Relaxed structures from a DFT study of Ba on C's site in SiC (F-43m)

They can include metastable forms and reference structures, such as a clean host or a free molecule. Learned potentials proposed many of the starting structures, and made any amorphous part.

A periodic cell (BaC35Si36, charge -2), relaxed in r2SCAN:
72
Lattice="0 -4.3567 8.7134 8.7134 0 4.3567 -4.3567 8.7134 0" pbc="T T T"
C -1.172 3.341 1.079
Si 2.17 4.33 2.189
Si -2.206 4.377 2.196
Si 0.013 6.495 2.216
Si -0.163 2.372 2.33
Si 2.697 -0.518 2.73
C 1.036 -1.117 3.308
C -1.131 1.112 3.331
C 3.3 1.137 3.306
C 1.093 3.324 3.337
C -1.085 5.392 3.289
C 3.252 5.396 3.266
C 1.084 7.612 3.272
Si 2.179 6.524 4.337
Si -0.016 0.017 4.366
Si 4.387 -0.019 4.385
Si 2.175 2.201 4.363
Si 6.526 2.201 4.364
Si -0.001 4.367 4.401
Si 4.344 4.358 4.352
Si -2.141 6.528 4.371
C 1.095 1.104 5.431
C 3.274 3.28 5.449
C 3.282 -1.082 5.455
C 5.471 1.101 5.474
C -1.093 3.257 5.454
C -3.271 5.438 5.464
C 1.092 5.464 5.463
C 5.42 5.473 5.455
C 3.247 7.619 5.489
Si -0.009 -2.167 6.527
Si 4.394 -2.13 6.54
Si 2.212 0.023 6.525
Si -0.005 2.176 6.528
Si 4.361 2.206 6.54
Si -2.176 4.34 6.504
Si 2.175 4.366 6.528
Si 4.334 6.541 6.547
Si 6.561 0.023 6.56
C 1.039 -1.057 7.597
C 5.499 -1.074 7.631
C -1.086 1.08 7.614
C 3.271 1.14 7.611
C -3.243 3.201 7.568
C 1.083 3.258 7.603
C 5.438 3.283 7.629
C -1.047 5.416 7.577
C 3.259 5.446 7.63
Si 2.681 -1.645 8.206
Si 6.546 -2.165 8.713
Si -0.011 -0.001 8.721
Si 4.363 0.011 8.681
Si -2.179 2.141 8.702
Si 2.173 2.187 8.692
Si 6.507 2.191 8.74
Si 0.031 4.338 8.7
Si 4.345 4.359 8.705
Ba 1.413 -3.626 9.498
C 3.242 3.271 9.742
C 5.424 -3.269 9.786
C 7.617 -1.084 9.809
C 1.108 1.063 9.799
C 5.425 1.099 9.799
C -1.036 3.197 9.781
C 3.294 -1.073 9.852
Si 4.37 -2.172 10.895
Si 6.52 0.006 10.883
Si 4.295 2.164 10.868
Si 2.156 4.314 10.866
C 7.578 -3.214 11.943
C 5.442 -1.079 11.984
Si 3.817 3.853 12.54

A periodic cell (BaC35Si36, charge -2, atomic moments summing to 0.7 μB), relaxed in r2SCAN:
72
Lattice="0 -4.3567 8.7134 8.7134 0 4.3567 -4.3567 8.7134 0" pbc="T T T"
C -1.171 3.35 1.073
Si 2.179 4.329 2.178
Si -2.209 4.383 2.188
Si 0.033 6.474 2.193
Si -0.195 2.399 2.347
Si 2.701 -0.513 2.739
C 1.051 -1.121 3.316
C -1.124 1.103 3.327
C 3.305 1.133 3.305
C 1.097 3.326 3.333
C -1.091 5.413 3.281
C 3.257 5.392 3.262
C 1.073 7.616 3.266
Si 2.179 6.514 4.338
Si -0.009 0.021 4.375
Si 4.4 -0.001 4.401
Si 2.175 2.202 4.37
Si 6.529 2.202 4.366
Si -0.003 4.374 4.399
Si 4.346 4.355 4.356
Si -2.16 6.496 4.402
C 3.273 -1.08 5.438
C 1.088 1.111 5.433
C 5.475 1.104 5.474
C -1.091 3.264 5.454
C 3.273 3.277 5.451
C -3.282 5.424 5.471
C 1.092 5.463 5.459
C 5.416 5.468 5.452
C 3.255 7.612 5.496
Si -0.018 -2.17 6.519
Si 4.392 -2.137 6.527
Si 2.208 0.034 6.514
Si -0.01 2.181 6.528
Si 4.36 2.204 6.537
Si -2.177 4.337 6.51
Si 2.178 4.369 6.529
Si 4.34 6.53 6.544
Si 6.566 0.024 6.555
C 1.033 -1.055 7.589
C 5.5 -1.075 7.626
C -1.09 1.087 7.616
C 3.273 1.134 7.61
C -3.245 3.212 7.581
C 1.083 3.261 7.609
C 5.443 3.279 7.63
C -1.054 5.408 7.584
C 3.264 5.444 7.631
Si 2.675 -1.65 8.187
Si 6.549 -2.17 8.713
Si -0.018 0.005 8.719
Si 4.375 0.024 8.683
Si -2.178 2.141 8.712
Si 2.178 2.181 8.693
Si 6.515 2.19 8.742
Si 0.023 4.344 8.709
Si 4.346 4.353 8.706
Ba 1.379 -3.597 9.515
C 3.249 3.266 9.748
C 5.432 -3.268 9.781
C 3.29 -1.086 9.832
C 7.619 -1.08 9.804
C 1.115 1.056 9.79
C 5.435 1.096 9.803
C -1.04 3.202 9.795
Si 4.372 -2.179 10.884
Si 6.525 0.009 10.884
Si 4.299 2.153 10.862
Si 2.158 4.323 10.859
C 7.578 -3.215 11.945
C 5.442 -1.083 11.981
Si 3.813 3.853 12.549

A periodic cell (BaC35Si36), relaxed in r2SCAN:
72
Lattice="0 -4.3567 8.7134 8.7134 0 4.3567 -4.3567 8.7134 0" pbc="T T T"
C -1.13 3.307 1.044
Ba 1.131 1.115 1.137
Si -2.212 4.37 2.206
Si 0.04 6.484 2.18
Si 2.726 -0.548 2.719
Si -0.535 2.707 2.687
C 1.067 -1.11 3.303
C -1.098 1.062 3.296
C 3.294 1.111 3.282
C 1.117 3.274 3.28
C 3.26 5.388 3.256
C -1.102 5.459 3.269
C 1.084 7.614 3.255
Si 6.522 2.194 4.347
Si 4.35 4.345 4.345
Si 2.177 6.505 4.326
Si 0.006 0.011 4.382
Si 4.401 -0.013 4.382
Si -2.207 2.223 4.382
Si 2.176 2.18 4.369
Si -0.033 4.36 4.386
Si -2.174 6.505 4.408
C 3.271 -1.08 5.431
C 1.096 1.101 5.449
C 3.263 3.274 5.436
C 1.082 5.452 5.442
C 5.428 5.453 5.447
C 5.463 1.104 5.458
C -1.102 3.267 5.492
C -3.279 5.428 5.466
C 3.244 7.6 5.486
Si -0.01 -2.167 6.526
Si 4.382 -2.139 6.539
Si 2.219 0.016 6.536
Si 6.548 0.006 6.541
Si -0.007 2.183 6.547
Si 4.348 2.209 6.533
Si -2.186 4.345 6.547
Si 2.171 4.365 6.528
Si 4.35 6.528 6.538
C 1.041 -1.064 7.594
C 5.503 -1.081 7.617
C -1.097 1.087 7.622
C 3.273 1.141 7.61
C -3.239 3.237 7.608
C 1.084 3.269 7.619
C 5.399 3.282 7.629
C -1.069 5.396 7.61
C 3.265 5.452 7.62
Si 2.691 -1.663 8.171
Si 6.55 -2.169 8.705
Si -0.01 0.009 8.7
Si 4.368 0.012 8.662
Si -2.185 2.159 8.713
Si 2.18 2.188 8.686
Si 0.016 4.351 8.709
Si 4.331 4.357 8.704
C 5.447 -3.273 9.788
C 3.292 -1.088 9.826
C 7.624 -1.083 9.802
C 1.109 1.063 9.788
C 5.435 1.097 9.794
C -1.056 3.225 9.777
C 3.256 3.262 9.755
Si 4.38 -2.18 10.878
Si 2.185 -0.022 10.88
Si 6.528 0.008 10.881
Si 4.31 2.164 10.875
Si 2.178 4.318 10.87
C 7.594 -3.221 11.953
C 5.446 -1.088 11.972
Si 3.84 3.854 12.559

A periodic cell (BaC35Si36, charge +2, atomic moments summing to 0.9 μB), relaxed in r2SCAN:
72
Lattice="0 -4.3567 8.7134 8.7134 0 4.3567 -4.3567 8.7134 0" pbc="T T T"
Ba 1.131 1.072 1.125
C -1.123 3.3 1.052
Si -2.23 4.386 2.193
Si 0.043 6.484 2.181
Si 2.706 -0.533 2.706
Si -0.508 2.695 2.67
C 1.065 -1.11 3.298
C -1.102 1.077 3.293
C 3.296 1.108 3.283
C 1.117 3.28 3.281
C -1.096 5.444 3.269
C 3.262 5.403 3.256
C 1.096 7.617 3.261
Si 4.348 4.34 4.346
Si 2.162 6.489 4.336
Si 0.001 0.012 4.382
Si 4.409 -0.007 4.395
Si 2.181 2.184 4.37
Si 6.513 2.188 4.351
Si -0.021 4.369 4.402
Si -2.177 6.496 4.41
C 3.272 -1.086 5.448
C 1.084 1.111 5.438
C 3.264 3.27 5.44
C 1.092 5.441 5.448
C 5.424 5.452 5.439
C 5.461 1.103 5.462
C -1.1 3.268 5.486
C -3.279 5.429 5.465
C 3.247 7.604 5.479
Si -0.007 -2.172 6.516
Si 4.406 -2.155 6.52
Si 2.194 0.049 6.505
Si 6.539 0.014 6.538
Si 4.351 2.201 6.531
Si -2.191 4.351 6.54
Si 2.181 4.352 6.538
Si 4.351 6.518 6.538
Si -0.007 2.185 6.551
C 1.054 -1.06 7.59
C 5.488 -1.078 7.619
C -1.097 1.088 7.625
C 3.272 1.12 7.614
C -3.255 3.24 7.611
C 1.087 3.267 7.621
C 5.412 3.276 7.629
C -1.07 5.411 7.604
C 3.265 5.447 7.621
Si 2.671 -1.68 8.188
Si 6.551 -2.171 8.704
Si -0.006 0.019 8.705
Si 4.395 0.035 8.679
Si -2.189 2.156 8.715
Si 2.177 2.184 8.694
Si 0.018 4.353 8.705
Si 4.338 4.36 8.708
Si 6.498 2.215 8.754
C 5.439 -3.263 9.779
C 3.291 -1.081 9.807
C 7.623 -1.084 9.802
C 1.104 1.07 9.788
C 5.447 1.089 9.803
C -1.065 3.237 9.779
C 3.259 3.263 9.772
Si 2.149 4.342 10.843
Si 4.382 -2.178 10.878
Si 2.181 -0.008 10.875
Si 6.536 -0.001 10.894
Si 4.324 2.141 10.857
C 7.593 -3.232 11.953
C 5.445 -1.091 11.974
Si 3.851 3.873 12.579

A periodic cell (BaC35Si36, charge +4), relaxed in r2SCAN:
72
Lattice="0 -4.3567 8.7134 8.7134 0 4.3567 -4.3567 8.7134 0" pbc="T T T"
Ba 1.137 1.047 1.125
C -1.118 3.289 1.06
Si -2.247 4.399 2.184
Si 0.047 6.477 2.178
Si -0.475 2.677 2.64
Si 2.702 -0.527 2.704
C 1.068 -1.107 3.293
C -1.1 1.097 3.286
C 3.295 1.105 3.283
C 1.111 3.284 3.281
C -1.093 5.428 3.272
C 3.261 5.416 3.254
C 1.105 7.613 3.265
Si 4.349 4.337 4.346
Si 2.148 6.471 4.342
Si 0.002 0.014 4.384
Si 4.416 -0.001 4.403
Si 2.183 2.186 4.376
Si 6.503 2.182 4.352
Si -0.012 4.381 4.418
Si -2.181 6.488 4.415
C 1.077 1.117 5.436
C 3.266 3.268 5.442
C 5.419 5.453 5.433
C 3.272 -1.089 5.46
C 5.459 1.105 5.462
C -1.1 3.273 5.479
C -3.283 5.43 5.46
C 1.101 5.433 5.459
C 3.252 7.614 5.466
Si -0.003 -2.174 6.507
Si 6.53 0.026 6.534
Si 2.182 0.069 6.488
Si 4.354 2.196 6.529
Si 2.193 4.341 6.55
Si -2.201 4.36 6.53
Si 4.353 6.514 6.54
Si 0.064 6.553 6.51
Si -0.008 2.188 6.555
C 1.062 -1.063 7.594
C 5.48 -1.075 7.617
C -1.096 1.089 7.626
C 3.273 1.104 7.618
C -3.273 3.246 7.613
C 1.085 3.269 7.624
C 5.425 3.271 7.628
C -1.08 5.429 7.608
C 3.266 5.448 7.622
Si 2.645 -1.694 8.212
Si 6.554 -2.168 8.704
Si -0.004 0.027 8.709
Si 4.413 0.048 8.684
Si -2.191 2.149 8.714
Si 2.172 2.182 8.695
Si 0.019 4.355 8.705
Si 4.34 4.361 8.707
Si 6.487 2.212 8.767
C 5.438 -3.256 9.773
C 3.291 -1.078 9.796
C 7.626 -1.082 9.801
C 1.102 1.074 9.786
C 5.456 1.08 9.81
C -1.075 3.244 9.782
C 3.26 3.26 9.784
Si 4.33 2.122 10.84
Si 2.129 4.35 10.822
Si 4.386 -2.18 10.878
Si 2.175 0.006 10.87
Si 6.545 -0.01 10.903
C 7.595 -3.246 11.954
C 5.444 -1.094 11.973
Si 3.861 3.892 12.593

A periodic cell (BaC35Si36, charge -1, atomic moments summing to 0.4 μB), relaxed in r2SCAN:
72
Lattice="0 -4.3567 8.7134 8.7134 0 4.3567 -4.3567 8.7134 0" pbc="T T T"
C -1.167 3.339 1.066
Si 2.183 4.325 2.181
Si -2.205 4.37 2.188
Si 0.038 6.474 2.193
Si -0.194 2.422 2.368
Si 2.72 -0.514 2.739
C 1.063 -1.12 3.308
C -1.116 1.098 3.317
C 3.311 1.135 3.309
C 1.108 3.33 3.34
C -1.087 5.407 3.277
C 3.26 5.392 3.26
C 1.077 7.612 3.261
Si 4.349 4.352 4.35
Si 2.178 6.512 4.335
Si 0.001 0.012 4.367
Si 4.407 -0.009 4.396
Si 2.181 2.203 4.369
Si 6.528 2.2 4.356
Si 0.002 4.369 4.399
Si -2.157 6.499 4.392
C 3.277 -1.085 5.437
C 1.096 1.106 5.431
C 5.426 5.466 5.447
C 5.479 1.101 5.471
C -1.089 3.257 5.451
C 3.279 3.278 5.45
C -3.276 5.421 5.463
C 1.091 5.465 5.462
C 3.257 7.61 5.488
Si -0.012 -2.171 6.518
Si 4.391 -2.136 6.535
Si 2.21 0.021 6.518
Si -0.002 2.178 6.528
Si 4.364 2.203 6.538
Si -2.177 4.328 6.508
Si 2.181 4.365 6.529
Si 4.35 6.532 6.54
Si 6.565 0.015 6.554
C 1.041 -1.066 7.589
C 5.502 -1.078 7.625
C -1.086 1.084 7.613
C 3.276 1.129 7.607
C -3.249 3.21 7.577
C 1.087 3.257 7.604
C 5.444 3.275 7.626
C -1.058 5.4 7.588
C 3.271 5.445 7.624
Si 2.681 -1.658 8.193
Si 6.552 -2.171 8.705
Si -0.01 -0.005 8.708
Si 4.377 0.015 8.678
Si -2.176 2.145 8.704
Si 2.179 2.179 8.684
Si 6.518 2.188 8.731
Si 0.031 4.335 8.7
Si 4.346 4.346 8.7
Ba 1.367 -3.6 9.542
C 3.247 3.262 9.742
C 5.431 -3.27 9.778
C 3.294 -1.086 9.834
C 7.623 -1.085 9.798
C 1.116 1.051 9.788
C 5.439 1.092 9.798
C -1.035 3.2 9.79
Si 4.379 -2.176 10.887
Si 6.531 0.002 10.883
Si 4.303 2.151 10.858
Si 2.158 4.317 10.855
C 7.581 -3.219 11.941
C 5.446 -1.083 11.977
Si 3.807 3.843 12.534

A periodic cell (BaC35Si36, charge +1, atomic moments summing to 0.4 μB), relaxed in r2SCAN:
72
Lattice="0 -4.3567 8.7134 8.7134 0 4.3567 -4.3567 8.7134 0" pbc="T T T"
Ba 1.103 1.072 1.119
C -1.13 3.305 1.055
Si -2.23 4.387 2.193
Si 0.038 6.488 2.183
Si 2.721 -0.539 2.712
Si -0.52 2.694 2.679
C 1.064 -1.104 3.301
C -1.108 1.071 3.301
C 3.29 1.117 3.281
C 1.113 3.273 3.275
C -1.099 5.442 3.27
C 3.26 5.383 3.255
C 1.081 7.614 3.259
Si 6.519 2.188 4.348
Si 4.348 4.34 4.344
Si 2.184 6.508 4.32
Si 0 0.01 4.382
Si 4.398 -0.014 4.383
Si 2.179 2.186 4.367
Si -0.021 4.37 4.399
Si -2.173 6.507 4.405
C 1.086 1.111 5.44
C 3.265 3.268 5.442
C 1.099 5.447 5.438
C 5.422 5.459 5.44
C 3.272 -1.088 5.455
C 5.46 1.099 5.457
C -1.099 3.272 5.484
C -3.276 5.431 5.461
C 3.243 7.603 5.486
Si -0.008 -2.171 6.52
Si 2.196 0.042 6.509
Si 6.539 0.009 6.539
Si -0.01 2.187 6.549
Si 4.353 2.198 6.532
Si -2.189 4.351 6.541
Si 2.181 4.358 6.534
Si 4.347 6.529 6.539
Si 0.053 6.554 6.517
C 1.054 -1.06 7.592
C 5.485 -1.079 7.622
C -1.093 1.086 7.624
C 3.273 1.117 7.614
C -3.234 3.246 7.611
C 1.086 3.268 7.616
C 5.41 3.276 7.627
C -1.062 5.412 7.602
C 3.265 5.452 7.622
Si 2.67 -1.685 8.191
Si 6.549 -2.172 8.71
Si -0.007 0.015 8.707
Si 4.396 0.038 8.687
Si -2.185 2.161 8.71
Si 2.178 2.185 8.688
Si 0.022 4.352 8.71
Si 4.334 4.359 8.705
Si 6.496 2.216 8.755
C 5.448 -3.274 9.789
C 3.297 -1.081 9.808
C 7.624 -1.082 9.804
C 1.106 1.067 9.79
C 5.438 1.1 9.815
C -1.059 3.231 9.775
C 3.257 3.261 9.751
Si 4.385 -2.182 10.877
Si 2.183 -0.015 10.874
Si 6.533 0.002 10.892
Si 4.304 2.172 10.884
Si 2.178 4.319 10.869
C 7.599 -3.22 11.955
C 5.447 -1.092 11.974
Si 3.835 3.85 12.551

A periodic cell (BaC35Si36, charge +3, atomic moments summing to 0.4 μB), relaxed in r2SCAN:
72
Lattice="0 -4.3567 8.7134 8.7134 0 4.3567 -4.3567 8.7134 0" pbc="T T T"
Ba 1.116 1.047 1.128
C -1.122 3.301 1.06
Si -2.241 4.397 2.185
Si 0.047 6.48 2.179
Si 2.702 -0.53 2.706
Si -0.498 2.689 2.662
C 1.061 -1.107 3.299
C -1.106 1.087 3.295
C 3.292 1.107 3.281
C 1.114 3.274 3.274
C -1.098 5.438 3.271
C 3.261 5.401 3.254
C 1.094 7.614 3.264
Si 4.349 4.338 4.346
Si 2.16 6.482 4.336
Si -0.002 0.013 4.385
Si 4.413 -0.005 4.397
Si 2.182 2.186 4.369
Si 6.513 2.186 4.351
Si -0.02 4.373 4.408
Si -2.184 6.494 4.413
C 1.078 1.117 5.436
C 3.265 3.266 5.441
C 1.094 5.431 5.447
C 5.42 5.456 5.437
C 3.271 -1.09 5.461
C 5.461 1.104 5.459
C -1.099 3.274 5.484
C -3.282 5.429 5.461
C 3.242 7.604 5.471
Si -0.007 -2.175 6.511
Si 6.535 0.02 6.534
Si 2.184 0.065 6.489
Si 4.356 2.197 6.529
Si 2.187 4.346 6.542
Si -2.196 4.357 6.535
Si 0.066 6.55 6.506
Si 4.346 6.519 6.537
Si -0.01 2.189 6.553
C 1.065 -1.062 7.592
C 5.48 -1.076 7.619
C -1.093 1.089 7.626
C 3.275 1.105 7.616
C -3.251 3.248 7.613
C 1.087 3.268 7.621
C 5.419 3.274 7.629
C -1.07 5.427 7.607
C 3.263 5.449 7.621
Si 2.651 -1.696 8.207
Si 6.552 -2.17 8.707
Si -0.004 0.025 8.709
Si 4.417 0.052 8.688
Si -2.187 2.155 8.715
Si 2.176 2.183 8.694
Si 0.024 4.353 8.709
Si 4.335 4.36 8.707
Si 6.493 2.215 8.762
C 5.442 -3.262 9.778
C 3.298 -1.079 9.792
C 7.625 -1.082 9.803
C 1.107 1.07 9.788
C 5.452 1.091 9.815
C -1.066 3.241 9.783
C 3.261 3.259 9.772
Si 2.148 4.342 10.84
Si 4.389 -2.183 10.878
Si 2.18 -0.004 10.87
Si 6.541 -0.005 10.901
Si 4.322 2.144 10.861
C 7.596 -3.233 11.953
C 5.446 -1.093 11.973
Si 3.848 3.869 12.567

A periodic cell (BaC71Si72), relaxed in r2SCAN:
144
Lattice="-8.7134 -6.535 6.535 -8.7134 -6.535 -6.535 8.7134 -6.535 6.535" pbc="T T T"
Si -6.022 -7.055 -3.835
C -7.654 -7.656 -3.236
C -5.418 -5.423 -3.234
Si -13.037 -10.86 -2.205
Si -10.865 -8.714 -2.181
Si -6.502 -8.759 -2.133
Si -4.319 -6.581 -2.137
Si -8.707 -6.543 -2.146
C -9.798 -11.99 -1.079
C -5.441 -11.987 -1.08
C -11.928 -9.802 -1.09
C -7.624 -9.828 -1.072
C -3.262 -9.81 -1.085
C -9.792 -7.628 -1.08
C -3.255 -5.458 -1.071
C -5.437 -7.642 -1.041
Si -8.709 -13.07 0.011
Si -10.871 -10.898 0.003
Si -6.53 -10.909 0.012
Si -2.193 -10.899 0.003
Si -8.71 -8.726 0.009
Si -4.349 -8.725 0.024
Si 0.004 -8.699 0.006
Si -6.528 -6.553 0.021
Si -2.166 -6.542 0.013
Si -4.361 -4.374 0.009
Si -2.205 -2.224 -0.032
C -9.797 -14.161 1.095
C -5.44 -14.16 1.093
C -11.974 -11.989 1.094
C -7.619 -11.99 1.094
C -3.262 -11.99 1.094
Ba 1.095 -11.977 1.092
C -9.796 -9.817 1.095
C -5.44 -9.818 1.094
C -1.11 -9.784 1.068
C -7.618 -7.642 1.093
C -3.271 -7.617 1.099
C 1.094 -7.626 1.094
C -5.449 -5.456 1.094
C -1.077 -5.454 1.093
C -3.268 -3.292 1.089
C 1.095 -3.281 1.093
C -1.108 -1.123 1.121
Si -10.871 -13.079 2.186
Si -6.529 -13.071 2.178
Si -2.193 -13.081 2.185
Si -13.044 -10.897 2.184
Si -8.708 -10.908 2.178
Si -4.365 -10.899 2.184
Si -10.89 -8.724 2.163
Si -6.528 -8.726 2.179
Si -2.207 -8.684 2.217
Si 2.186 -8.698 2.181
Si -8.709 -6.554 2.166
Si -4.36 -6.534 2.182
Si 0.003 -6.528 2.191
Si -2.167 -4.368 2.176
Si 2.186 -4.38 2.189
Si 0.003 -2.21 2.181
Si -0.501 -10.388 2.699
C -9.8 -7.643 3.227
C -11.932 -14.176 3.278
C -7.622 -14.152 3.26
C -3.263 -14.171 3.271
C -9.798 -11.988 3.268
C -5.438 -11.99 3.265
C -1.101 -12.024 3.297
C -11.975 -9.81 3.273
C -7.614 -9.828 3.259
C -3.306 -9.802 3.279
C 1.132 -9.787 3.3
C -5.445 -7.629 3.267
C -1.089 -7.591 3.282
C 3.269 -7.629 3.268
C 1.095 -5.453 3.277
C -3.257 -5.449 3.262
C -1.08 -3.279 3.268
C 3.277 -3.316 3.281
Si -6.499 -15.222 4.325
Si -8.736 -8.757 4.323
Si -6.53 -6.543 4.334
Si -10.865 -15.265 4.369
Si -8.708 -13.073 4.357
Si -4.346 -13.059 4.354
Si -10.891 -10.919 4.356
Si -6.527 -10.906 4.356
Si -2.201 -10.863 4.395
Si 2.184 -10.899 4.389
Si -4.371 -8.713 4.368
Si -0.023 -8.685 4.401
Si 4.341 -8.729 4.354
Si -2.178 -6.523 4.368
Si 2.185 -6.538 4.366
Si 0.002 -4.371 4.365
Si 4.368 -4.385 4.366
C -9.818 -18.491 5.424
C -7.658 -16.323 5.424
C -5.435 -14.123 5.441
C -7.617 -11.989 5.446
C -9.801 -9.854 5.44
C -7.58 -7.656 5.424
C 5.406 -7.641 5.444
C -5.422 -5.49 5.426
C -9.793 -14.164 5.454
C -3.267 -11.986 5.461
C 1.095 -11.989 5.46
C -5.442 -9.815 5.453
C -1.086 -9.801 5.495
C 3.269 -9.815 5.457
C -3.262 -7.634 5.452
C 1.099 -7.616 5.465
Si -6.02 -16.92 6.022
Si -9.217 -7.058 6.021
Si -4.319 -15.221 6.503
Si -6.526 -13.064 6.532
Si -2.164 -13.069 6.542
Si -8.71 -10.915 6.532
Si -4.356 -10.903 6.546
Si -6.526 -8.746 6.541
Si 2.186 -8.718 6.545
Si -4.331 -6.544 6.538
Si 4.347 -6.544 6.536
Si 0.003 -10.89 6.557
Si -2.174 -8.719 6.559
C -3.255 -14.152 7.623
C -5.447 -11.988 7.628
C -1.075 -11.99 7.629
C -3.254 -9.827 7.632
C 1.093 -9.803 7.629
C -5.413 -7.66 7.605
C -5.415 -16.32 7.658
Si -4.357 -13.076 8.71
Si -2.163 -10.91 8.714
Si 2.186 -10.89 8.7
Si 0.003 -8.717 8.714
Si 4.364 -8.721 8.697
Si -4.316 -8.762 8.751
C -3.268 -11.993 9.795
C 1.094 -11.988 9.798
C -1.081 -9.815 9.801
C 3.275 -9.802 9.761
Si -2.202 -13.117 10.863
Si 0.005 -10.899 10.869

A periodic cell (BaC71Si72, charge +2, atomic moments summing to 0.8 μB), relaxed in r2SCAN:
144
Lattice="-8.7134 -6.535 6.535 -8.7134 -6.535 -6.535 8.7134 -6.535 6.535" pbc="T T T"
C -9.82 -7.649 -5.418
Si -6.035 -7.038 -3.858
C -7.644 -7.651 -3.239
C -5.421 -5.429 -3.239
Si -10.87 -8.707 -2.184
Si -6.518 -8.77 -2.12
Si -4.303 -6.561 -2.123
Si -8.708 -6.535 -2.144
C -9.803 -11.983 -1.082
C -5.442 -11.982 -1.082
C -11.946 -9.797 -1.094
C -7.632 -9.825 -1.069
C -3.264 -9.804 -1.086
C -9.796 -7.623 -1.083
C -5.441 -7.633 -1.059
C -3.252 -5.444 -1.07
Si -13.039 -13.07 0.003
Si -8.713 -13.062 0.011
Si -10.877 -10.891 0
Si -6.531 -10.903 0.012
Si -2.203 -10.895 0.004
Si -8.715 -8.719 0.009
Si -4.353 -8.722 0.015
Si 0.002 -8.685 0.004
Si -6.534 -6.543 0.017
Si -2.166 -6.534 0.011
Si -4.365 -4.366 0.007
Si -2.22 -2.228 -0.023
C -9.802 -14.157 1.091
C -5.442 -14.156 1.091
C -11.974 -11.983 1.093
C -7.622 -11.982 1.091
C -3.268 -11.983 1.093
Ba 1.095 -11.986 1.098
C -9.801 -9.808 1.093
C -5.442 -9.808 1.091
C -1.114 -9.777 1.067
C -7.622 -7.634 1.092
C -3.28 -7.607 1.089
C 1.09 -7.621 1.093
C -5.454 -5.447 1.091
C -1.079 -5.447 1.091
C -3.277 -3.286 1.092
C 1.093 -3.277 1.092
Si -10.876 -13.073 2.183
Si -6.532 -13.063 2.172
Si -2.2 -13.071 2.18
Si -13.041 -10.895 2.179
Si -8.712 -10.902 2.173
Si -4.366 -10.891 2.183
Si -10.893 -8.721 2.168
Si -6.529 -8.719 2.175
Si -2.227 -8.664 2.203
Si 2.18 -8.689 2.179
Si -8.71 -6.544 2.169
Si -4.366 -6.526 2.178
Si 0.002 -6.523 2.187
Si -2.167 -4.362 2.172
Si 2.18 -4.374 2.186
Si 0.004 -2.21 2.178
Si -0.5 -10.391 2.684
C -9.803 -7.634 3.242
C -11.95 -14.17 3.276
C -3.263 -14.161 3.27
C -7.632 -14.141 3.25
C -9.802 -11.981 3.266
C -5.442 -11.983 3.265
C -1.107 -12.008 3.296
C -11.981 -9.805 3.269
C -7.613 -9.823 3.252
C -3.296 -9.796 3.277
C 1.117 -9.783 3.295
C -5.447 -7.622 3.268
C -1.09 -7.598 3.278
C 3.265 -7.625 3.267
C -3.254 -5.45 3.253
C 1.091 -5.448 3.276
C -1.082 -3.272 3.266
C 3.272 -3.296 3.277
Si -6.519 -15.198 4.307
Si -8.727 -8.765 4.31
Si -6.534 -6.535 4.331
Si -4.308 -4.333 4.312
Si -10.871 -15.259 4.367
Si -8.714 -13.065 4.354
Si -4.352 -13.059 4.352
Si -10.892 -10.905 4.352
Si -6.53 -10.901 4.354
Si -2.222 -10.868 4.409
Si 2.178 -10.896 4.39
Si -4.373 -8.707 4.367
Si -0.016 -8.666 4.412
Si 4.34 -8.724 4.351
Si -2.18 -6.522 4.367
Si 2.184 -6.53 4.363
Si -0.002 -4.367 4.362
Si 4.363 -4.373 4.366
C -9.825 -18.491 5.422
C -7.651 -16.312 5.422
C -5.442 -14.133 5.442
C -7.622 -11.983 5.442
C -9.802 -9.834 5.441
C -7.592 -7.652 5.426
C -3.266 -7.627 5.449
C 5.417 -7.634 5.441
C -5.42 -5.475 5.426
C -9.798 -14.158 5.451
C -3.276 -11.987 5.464
C 1.092 -11.982 5.457
C -5.446 -9.809 5.451
C -1.089 -9.798 5.479
C 3.265 -9.808 5.452
C 1.099 -7.607 5.466
Si -6.034 -16.928 6.035
Si -9.207 -7.036 6.038
Si -4.309 -15.204 6.512
Si -6.535 -13.06 6.531
Si -2.166 -13.065 6.542
Si -8.71 -10.908 6.531
Si -4.364 -10.899 6.545
Si -6.533 -8.747 6.54
Si 2.183 -8.711 6.544
Si 4.348 -6.538 6.536
Si 0.002 -10.888 6.552
Si -2.177 -8.708 6.55
C -3.255 -14.145 7.629
C -5.453 -11.984 7.624
C -1.077 -11.985 7.627
C -3.251 -9.825 7.623
C 1.09 -9.797 7.626
C -5.416 -7.654 7.604
C -5.422 -16.319 7.652
Si -4.365 -13.069 8.707
Si -2.165 -10.904 8.712
Si 2.18 -10.886 8.702
Si -4.303 -8.771 8.737
Si -0.002 -8.71 8.71
Si 4.362 -8.708 8.702
C -3.278 -11.98 9.787
C 1.092 -11.982 9.798
C -1.083 -9.809 9.801
C 3.273 -9.796 9.776
Si -2.223 -13.095 10.846
Si 0.004 -10.895 10.864
